Computed properties of Ca2ZrSnO6 (P21/c)

Ca2ZrSnO6 was modelled from Ca2ZrSnS6 (P21/c; itself made from BaZrS3 by substitution) by replacing S by O.

VASP relaxed the cell in r2SCAN, with PBE PAW potentials (O, Ca_sv, Zr_sv, Sn_d), a 520 eV cutoff, Gaussian smearing of 0.1 eV. A copy was also relaxed with PBEsol (VASP) and the machine-learned potential MACE-MPA-0.

Computing times, on virtual CPUs of a shared Intel Xeon server
Method | k-points | One run
r2SCAN (VASP) | 5×4×3 | 3.6 min on 8 CPUs
PBEsol (VASP) | 5×4×3 | 2.9 min on 4 CPUs
LAK (VASP) | 5×4×3 | 6.3 min on 6 CPUs
MACE-MPA-0 | n/a | under 1 s on 1 CPU
One run is the wall time to compute the 20-atom cell from scratch, at fixed geometry with those k-points, plus any analysis of its bands, orbitals and charges, which differs between methods.

{"space_group": "P21/c (No. 14)", "abc_angstrom": [5.559, 5.738, 9.705], "angles": [90, 124.78, 90], "sites": [["O", "4e", 0.3509, 0.4622, 0.2481], ["O", "4e", 0.1434, 0.2971, 0.4464], ["O", "4e", 0.7557, 0.2991, 0.0547], ["Ca", "4e", 0.2353, 0.0518, 0.249], ["Zr", "2b", 0.5, 0, 0], ["Sn", "2c", 0, 0, 0.5]]}

Ca has 8 O at 2.34 to 2.85 Å; Zr has 6 O at 2.09 to 2.10 Å; Sn has 6 O at 2.07 Å.

Property | r2SCAN | PBEsol | MACE-MPA-0
Band gap (eV) | 4.79 | 4.07 | n/a
Formation energy (eV/atom) | −3.095 | −2.908 | −2.919
Volume per atom (Å³) | 12.71 | 12.59 | 13.10
Bulk modulus (GPa) | n/a | n/a | 146
Harmonic-mean electron mass (m_e) | 0.675 | 0.651 | n/a

In r2SCAN the gap is indirect; the valence edge is mainly O p; the conduction edge is mainly Zr d and Sn s.

At 0 K, MACE-MPA-0 finds no imaginary vibration in a supercell of 80 atoms.